Computed properties of Sn2Bi3InSe8 (C2/m)

The starting structure is a calculated one from the Open Quantum Materials Database.

Structure relaxed by HSE06 in our DFT code. Relaxed separately: the machine-learned potential SevenNet-0, r2SCAN+rVV10 (our DFT code) and PBEsol (our DFT code).

Computing times, on virtual CPUs of a shared AMD EPYC server
Method | k-points | One run
HSE06 (our DFT code) | 7×7×2 | 2.7 min on 8 CPUs
HSE06 (VASP) | 3×3×1 | not given
PBEsol (our DFT code) | 7×7×2 | 1.7 min on 2 CPUs
r2SCAN (our DFT code) | 7×7×2 | 2.1 min on 2 CPUs
r2SCAN+rVV10 (our DFT code) | 7×7×2 | 94 s on 2 CPUs
TM (VASP) | 7×7×2 | not given
SevenNet-0 | n/a | under 1 s on 1 CPU
One run is the wall time to compute the 14-atom cell from scratch, at fixed geometry with those k-points, plus any analysis of its bands, orbitals and charges, which differs between methods. Semilocal runs correct the energies, forces and stresses of HSE06 (VASP) for a coarse k-mesh, and a single run's time leaves them out.

The crystal is monoclinic (C2/m). Its primitive cell in extended XYZ format, in Å:
14
Lattice="6.8943 -2.0593 0.0787 6.8943 2.0593 0.0787 -6.392 0 14.2758" pbc="T T T"
Se 12.556 0 2.835
Se -5.16 0 11.599
Se -1.359 0 6.688
Se 8.755 0 7.745
Se -1.364 0 13.499
Se 8.761 0 0.934
Se 2.68 0 4.647
Se 4.717 0 9.786
In 3.698 0 7.217
Sn -0.303 0 9.195
Sn 7.699 0 5.238
Bi 0 0 0
Bi 3.914 0 2.038
Bi 3.483 0 12.396

In has 6 Se at 2.76 to 2.80 Å; Sn has 3 Se at 2.72 to 2.83 Å; Bi has 6 Se at 2.80 to 3.13 Å.

At 0 K, PBEsol finds no imaginary vibration at the zone centre.

Formation energy (eV/atom): HSE06 gives −0.434, SevenNet-0 gives −0.429, r2SCAN+rVV10 gives −0.483, PBEsol gives −0.408
Bulk modulus (GPa): SevenNet-0 gives 20, PBEsol gives 36
Shear modulus (GPa): SevenNet-0 gives 10, PBEsol gives 19

The hybrid DSH in our DFT code has no result, as it needs a permittivity, and no sound one was reached.